Relaxed structures: AgSe2NbO7

In AgSe2NbO7, every Ag atom was replaced by Cu or Au. Each began in the structure of AgSe2NbO7, and the atoms and the lattice relaxed within its symmetry.

AgSe2NbO7 (Cmcm), relaxed in r2SCAN+D3(BJ) (VASP):
{"group": "Cmcm", "cell": {"a": 10.691, "b": 7.765, "c": 7.291}, "sites": [["Ag", "4b", 0, 0.5, 0], ["Nb", "4a", 0, 0, 0], ["O", "4c", 0, 0.0823, 0.75], ["O", "8g", 0.1464, 0.459, 0.25], ["O", "16h", 0.1318, 0.1709, 0.0663], ["Se", "8g", 0.2131, 0.2642, 0.25]]}

AgSe2NbO7 (Cmcm), relaxed in PBE+D3(BJ) (VASP):
{"group": "Cmcm", "cell": {"a": 10.807, "b": 7.807, "c": 7.332}, "sites": [["Ag", "4b", 0, 0.5, 0], ["Nb", "4a", 0, 0, 0], ["O", "4c", 0, 0.0804, 0.75], ["O", "8g", 0.1468, 0.4609, 0.25], ["O", "16h", 0.1312, 0.1712, 0.0639], ["Se", "8g", 0.2125, 0.2641, 0.25]]}

AgSe2NbO7 (Cmcm), relaxed in LDA+U (SIESTA):
{"group": "Cmcm", "cell": {"a": 10.514, "b": 7.444, "c": 7.259}, "sites": [["Ag", "4b", 0, 0.5, 0], ["Nb", "4a", 0, 0, 0], ["O", "4c", 0, 0.0848, 0.75], ["O", "8g", 0.1449, 0.4827, 0.25], ["O", "16h", 0.1336, 0.1787, 0.0593], ["Se", "8g", 0.222, 0.2768, 0.25]]}

CuSe2NbO7 (Cmcm), unstable to distortion according to a learned potential, relaxed in PBE+D3(BJ) (VASP):
{"group": "Cmcm", "cell": {"a": 10.856, "b": 7.547, "c": 7.227}, "sites": [["Cu", "4b", 0, 0.5, 0], ["Nb", "4a", 0, 0, 0], ["O", "4c", 0, 0.0863, 0.75], ["O", "8g", 0.1234, 0.4795, 0.25], ["O", "16h", 0.1313, 0.177, 0.0631], ["Se", "8g", 0.2049, 0.2861, 0.25]]}

CuSe2NbO7 (Cmcm), unstable to distortion according to a learned potential, relaxed in LDA+U (SIESTA):
{"group": "Cmcm", "cell": {"a": 10.52, "b": 7.228, "c": 7.167}, "sites": [["Cu", "4b", 0, 0.5, 0], ["Nb", "4a", 0, 0, 0], ["O", "4c", 0, 0.0909, 0.75], ["O", "8g", 0.1266, 0.4984, 0.25], ["O", "16h", 0.1336, 0.1836, 0.0591], ["Se", "8g", 0.2158, 0.2966, 0.25]]}

AuSe2NbO7 (Cmcm), unstable to distortion according to a learned potential, relaxed in PBE+D3(BJ) (VASP):
{"group": "Cmcm", "cell": {"a": 10.556, "b": 8.074, "c": 7.328}, "sites": [["Au", "4b", 0, 0.5, 0], ["Nb", "4a", 0, 0, 0], ["O", "4c", 0, 0.0779, 0.75], ["O", "8g", 0.1426, 0.4473, 0.25], ["O", "16h", 0.135, 0.164, 0.0648], ["Se", "8g", 0.2151, 0.2575, 0.25]]}

AuSe2NbO7 (Cmcm), unstable to distortion according to a learned potential, relaxed in LDA+U (SIESTA):
{"group": "Cmcm", "cell": {"a": 10.347, "b": 7.637, "c": 7.253}, "sites": [["Au", "4b", 0, 0.5, 0], ["Nb", "4a", 0, 0, 0], ["O", "4c", 0, 0.0833, 0.75], ["O", "8g", 0.1416, 0.4717, 0.25], ["O", "16h", 0.1366, 0.1725, 0.0602], ["Se", "8g", 0.2245, 0.2699, 0.25]]}

AuSe2NbO7 (Cmcm), held on the lattice of AgSe2NbO7, relaxed in r2SCAN+D3(BJ) (VASP):
{"group": "Cmcm", "cell": {"a": 10.692, "b": 7.765, "c": 7.291}, "sites": [["Au", "4b", 0, 0.5, 0], ["Nb", "4a", 0, 0, 0], ["O", "4c", 0, 0.0823, 0.75], ["O", "8g", 0.1428, 0.4569, 0.25], ["O", "16h", 0.1337, 0.1676, 0.0671], ["Se", "8g", 0.2135, 0.2625, 0.25]]}

AuSe2NbO7 (Cmcm), held on the lattice of AgSe2NbO7, relaxed in PBE+D3(BJ) (VASP):
{"group": "Cmcm", "cell": {"a": 10.808, "b": 7.807, "c": 7.332}, "sites": [["Au", "4b", 0, 0.5, 0], ["Nb", "4a", 0, 0, 0], ["O", "4c", 0, 0.0804, 0.75], ["O", "8g", 0.1424, 0.4593, 0.25], ["O", "16h", 0.1331, 0.1681, 0.0648], ["Se", "8g", 0.2126, 0.2629, 0.25]]}

AuSe2NbO7 (Cmcm), held on the lattice of AgSe2NbO7, relaxed in LDA+U (SIESTA):
{"group": "Cmcm", "cell": {"a": 10.515, "b": 7.439, "c": 7.259}, "sites": [["Au", "4b", 0, 0.5, 0], ["Nb", "4a", 0, 0, 0], ["O", "4c", 0, 0.0854, 0.75], ["O", "8g", 0.1405, 0.481, 0.25], ["O", "16h", 0.1356, 0.1755, 0.0604], ["Se", "8g", 0.223, 0.2748, 0.25]]}
